Relaxed structures: CsRbLi2S2

In CsRbLi2S2, every Li atom was replaced by Na or Ag. Each began in the structure of CsRbLi2S2, and the atoms and the lattice relaxed within its symmetry.

CsRbLi2S2 (P4mm), relaxed in HSE06 (our DFT code):
{"group": "P4mm", "cell": {"a": 4.428, "c": 7.676}, "sites": [["Cs", "1a", 0, 0, 0.9962], ["Li", "2c", 0, 0.5, 0.6492], ["Rb", "1b", 0.5, 0.5, 0.3313], ["S", "1a", 0, 0, 0.4807], ["S", "1b", 0.5, 0.5, 0.8094]]}

CsRbLi2S2 (P4mm), relaxed in PBEsol+D4 (our DFT code):
{"group": "P4mm", "cell": {"a": 4.355, "c": 7.439}, "sites": [["Cs", "1a", 0, 0, 0.0014], ["Li", "2c", 0, 0.5, 0.6496], ["Rb", "1b", 0.5, 0.5, 0.3211], ["S", "1a", 0, 0, 0.4785], ["S", "1b", 0.5, 0.5, 0.8158]]}

CsRbLi2S2 (P4mm), relaxed in vdW-DF2 (VASP):
{"group": "P4mm", "cell": {"a": 4.495, "c": 7.825}, "sites": [["Cs", "1a", 0, 0, 0.003], ["Li", "2c", 0, 0.5, 0.6492], ["Rb", "1b", 0.5, 0.5, 0.3252], ["S", "1a", 0, 0, 0.4798], ["S", "1b", 0.5, 0.5, 0.8096]]}

CsRbLi2S2 (P4mm), relaxed in r2SCAN+D4 (VASP):
{"group": "P4mm", "cell": {"a": 4.414, "c": 7.582}, "sites": [["Cs", "1a", 0, 0, 0.0029], ["Li", "2c", 0, 0.5, 0.6488], ["Rb", "1b", 0.5, 0.5, 0.3233], ["S", "1a", 0, 0, 0.4802], ["S", "1b", 0.5, 0.5, 0.8122]]}

CsRbNa2S2 (P4mm), relaxed in PBEsol+D4 (our DFT code):
{"group": "P4mm", "cell": {"a": 4.67, "c": 7.652}, "sites": [["Cs", "1a", 0, 0, 0.0069], ["Na", "2c", 0, 0.5, 0.6517], ["Rb", "1b", 0.5, 0.5, 0.3031], ["S", "1a", 0, 0, 0.4491], ["S", "1b", 0.5, 0.5, 0.8536]]}

CsRbNa2S2 (P4mm), relaxed in vdW-DF2 (VASP):
{"group": "P4mm", "cell": {"a": 4.815, "c": 7.916}, "sites": [["Cs", "1a", 0, 0, 0.0072], ["Na", "2c", 0, 0.5, 0.651], ["Rb", "1b", 0.5, 0.5, 0.3061], ["S", "1a", 0, 0, 0.4541], ["S", "1b", 0.5, 0.5, 0.8466]]}

CsRbAg2S2 (P4mm), relaxed in PBEsol (GPAW):
{"group": "P4mm", "cell": {"a": 4.39, "c": 8.017}, "sites": [["Ag", "2c", 0, 0.5, 0.6505], ["Cs", "1a", 0, 0, 0.0014], ["Rb", "1b", 0.5, 0.5, 0.3214], ["S", "1a", 0, 0, 0.4572], ["S", "1b", 0.5, 0.5, 0.8351]]}

CsRbAg2S2 (P4mm), relaxed in r2SCAN (our DFT code):
{"group": "P4mm", "cell": {"a": 4.487, "c": 8.051}, "sites": [["Ag", "2c", 0, 0.5, 0.6504], ["Cs", "1a", 0, 0, 0.0026], ["Rb", "1b", 0.5, 0.5, 0.3219], ["S", "1a", 0, 0, 0.4555], ["S", "1b", 0.5, 0.5, 0.8354]]}

CsRbAg2S2 (P4mm), relaxed in PBEsol+D4 (our DFT code):
{"group": "P4mm", "cell": {"a": 4.336, "c": 7.923}, "sites": [["Ag", "2c", 0, 0.5, 0.6504], ["Cs", "1a", 0, 0, 0.006], ["Rb", "1b", 0.5, 0.5, 0.315], ["S", "1a", 0, 0, 0.4547], ["S", "1b", 0.5, 0.5, 0.8396]]}

CsRbAg2S2 (P4mm), relaxed in vdW-DF2 (VASP):
{"group": "P4mm", "cell": {"a": 4.681, "c": 8.203}, "sites": [["Ag", "2c", 0, 0.5, 0.6499], ["Cs", "1a", 0, 0, 0.0044], ["Rb", "1b", 0.5, 0.5, 0.3189], ["S", "1a", 0, 0, 0.4469], ["S", "1b", 0.5, 0.5, 0.846]]}

CsRbAg2S2 (P4mm), relaxed in r2SCAN+D4 (VASP):
{"group": "P4mm", "cell": {"a": 4.455, "c": 8.022}, "sites": [["Ag", "2c", 0, 0.5, 0.6502], ["Cs", "1a", 0, 0, 0.0053], ["Rb", "1b", 0.5, 0.5, 0.3183], ["S", "1a", 0, 0, 0.4546], ["S", "1b", 0.5, 0.5, 0.8375]]}
